Relaxed structures: LaTaO4

The amount of P in LaTaO4 was varied, by putting it in place of one O atom (site 1 of 4) in cells of 24 and 12 atoms. In each cell the atoms and the lattice relaxed.

P substituting for O (site 1 of 4) in LaTaO4 (Cmc21), 6.25% P, spin-polarized, relaxed in r2SCAN (VASP):
24
Lattice="-4.1923 -0.011 -5.543 4.1757 0.0039 -5.5313 -2.1058 -7.3827 -0.0077" pbc="T T T"
O -0.056 -1.401 -10.158
O -2.098 -2.801 -8.663
O -0.005 -4.873 -8.589
O -1.481 -0.277 -8.16
O 1.468 -0.285 -8.207
La 0.016 -2.531 -7.327
Ta -4.011 -6.107 -7.104
Ta -0.275 -6.078 -7.14
O -2.137 -5.551 -6.939
O -4.354 -4.536 -5.87
O 0.087 -4.519 -5.921
O -2.004 -2.526 -5.762
O 1.962 -2.479 -5.798
O -3.805 -7.037 -5.314
O -0.463 -7.017 -5.276
La -2.103 -4.827 -4.482
La 2.014 -4.665 -4.538
Ta 2.265 -1.229 -4.361
Ta -1.925 -1.291 -4.285
O -0.068 -1.348 -3.903
O -2.144 -2.878 -3.08
O -0.065 -4.873 -3.032
La 0.022 -2.596 -1.649
P -2.133 -6.947 -1.482

P substituting for O (site 1 of 4) in LaTaO4 (Cmc21), 6.25% P, spin-polarized, relaxed in PBEsol (VASP):
24
Lattice="-4.1489 -0.0058 -5.5075 4.1316 0.0014 -5.4953 -2.0771 -7.3414 -0.006" pbc="T T T"
O -0.037 -1.368 -10.113
O -2.071 -2.794 -8.606
O 0.02 -4.832 -8.539
O 1.434 -0.291 -8.151
O -1.453 -0.286 -8.104
La 0.016 -2.528 -7.291
Ta -3.978 -6.072 -7.057
Ta -0.26 -6.044 -7.093
O -2.112 -5.489 -6.911
O 0.093 -4.483 -5.875
O -4.311 -4.503 -5.821
O 1.946 -2.476 -5.769
O -1.977 -2.521 -5.734
O -3.722 -6.982 -5.267
O -0.486 -6.96 -5.229
La -2.078 -4.8 -4.474
La 1.995 -4.645 -4.508
Ta -1.916 -1.282 -4.261
Ta 2.219 -1.219 -4.332
O -0.04 -1.327 -3.858
O -2.105 -2.863 -3.055
O -0.08 -4.842 -3.018
La 0.014 -2.593 -1.645
P -2.11 -6.947 -1.425
